In5GaNP4As (R3)

In5GaNP4As was built from In6NP4As (R3; itself made from InP by substitution) by replacing 16.7% of the In by Ga in an ordered pattern.

How was it computed?
Structure relaxed by r2SCAN in our DFT code. Relaxed separately: the hybrid HSE06 (our DFT code) and PBEsol (our DFT code).

Computing times, on virtual CPUs of a shared AMD EPYC server
Method | k-points | One run
r2SCAN (our DFT code) | 4×4×4 | 74 s on 1 CPU
r2SCAN (VASP) | 4×4×4 | not given
PBEsol (our DFT code) | 4×4×4 | 41 s on 1 CPU
r2SCAN+D3(BJ)-ATM (our DFT code) | 4×4×4 | 55 s on 1 CPU
HSE06 (our DFT code) | 3×3×3 | 70 s on 2 CPUs
One run is the wall time to compute the 12-atom cell from scratch, at fixed geometry with those k-points, plus any analysis of its bands, orbitals and charges, which differs between methods. Semilocal runs correct the energies, forces and stresses of HSE06 (our DFT code) for a coarse k-mesh, and a single run's time leaves them out.

The formation energy's elemental references include orthorhombic P. The HSE06 k-mesh is coarse, which can put its gap about 0.1 eV off.

Where are the atoms?
{"space_group": "R3 (No. 146, hexagonal axes)", "abc_angstrom": [6.979, 6.979, 19.808], "angles": [90, 90, 120], "sites": [["N", "3a", 0, 0, 0.3762], ["P", "9b", 0.3075, 0.3169, 0.2068], ["P", "3a", 0, 0, 0.7113], ["As", "3a", 0, 0, 0.0412], ["Ga", "3a", 0, 0, 0.1637], ["In", "9b", 0.0334, 0.6539, 0.0031], ["In", "3a", 0, 0, 0.4883], ["In", "3a", 0, 0, 0.8396]]}

What is known of its stability?
At 0 K, the machine-learned potential PET-OMAD-S finds no imaginary vibration at the zone centre. Its r2SCAN energy of mixing from In6NP4As and Ga6NP4As in the R3 structure is −17 meV/atom.

What does the calculation predict?
Property | r2SCAN | HSE06 | PBEsol
Band gap (eV) | 0.41 | 0.79 | 0.02
Formation energy (eV/atom) | −0.314 | −0.258 | −0.167
Volume per atom (Å³) | 23.21 | 23.15 | 22.91
Harmonic-mean electron mass (m_e) | 0.051 | 0.074 | n/a
Harmonic-mean hole mass (m_e) | 0.15 | 0.19 | n/a

In r2SCAN the gap is direct. The tight-binding model GFN1-xTB has no result, as it failed a test of convergence.